Computed properties of Zr4N4BrClI2 (Aem2)

Zr4N4BrClI2 was modelled from Hf2N2BrI (Pmm2) by replacing Hf by Zr, then replacing 50% of the Br by Cl in an ordered pattern, then rearranging the Cl and I atoms into a pattern of space group Aem2.

How was it computed?
We optimised the atoms and lattice with plane-wave HSE06+D3 in VASP, keeping the symmetry. For comparison we relaxed it with r2SCAN+D3(BJ) (VASP).

Computing times, on virtual CPUs of a shared Intel Xeon server
Method | k-points | One run
HSE06+D3 (VASP) | 2×2×2 | 23 min on 16 CPUs
r2SCAN+D3(BJ) (VASP) | 3×3×3 | 4.3 min on 8 CPUs
One run is the wall time to compute the 24-atom cell from scratch, at fixed geometry with those k-points, plus any analysis of its bands, orbitals and charges, which differs between methods. Semilocal runs correct the energies, forces and stresses of HSE06+D3 (VASP) for a coarse k-mesh, and a single run's time leaves them out.

Spin-orbit coupling is left out of the properties listed below, though the crystal holds I. The formation energy's elemental references include the Br2 molecule and the I2 molecule. HSE06+D3 (VASP): In tests on layered crystals, this functional mostly had a layer's own lattice within 1%, but put the layers 2 to 3% too far apart. The HSE06+D3 k-mesh is coarse, which can put its gap about 0.1 eV off.

Where are the atoms?
data_Zr4N4BrClI2
_symmetry_space_group_name_H-M 'Aem2'
_symmetry_Int_Tables_number 39
_cell_length_a 7.259
_cell_length_b 8.192
_cell_length_c 18.924
_cell_angle_alpha 90
_cell_angle_beta 90
_cell_angle_gamma 90
loop_
_atom_site_label
_atom_site_fract_x
_atom_site_fract_y
_atom_site_fract_z
N1 0.5 0 0.2844
N2 0 0 0.288
N3 0.2514 0.25 0.3147
N4 0.7482 0.25 0.3132
I1 0.7489 0.25 0.1312
Br1 0.2472 0.25 0.1444
Cl1 0.5 0 0.447
I2 0 0 0.4689
Zr1 0.4984 0.25 0.2529
Zr2 0.0012 0.25 0.2551
Zr3 0.7464 0.0005 0.3462

What is known of its stability?
At 0 K, the machine-learned potential PET-OMat-S+D3(BJ) finds no imaginary vibration at the zone centre.

What does the calculation predict?
Property | HSE06+D3 | r2SCAN+D3(BJ)
Band gap (eV) | 2.69 | 2.04
Formation energy (eV/atom) | n/a | −1.949
Volume per atom (Å³) | 23.44 | 23.08

In HSE06+D3 the gap is direct in this ordered cell; the valence edge is mainly I p and N p; the conduction edge is mainly Zr d.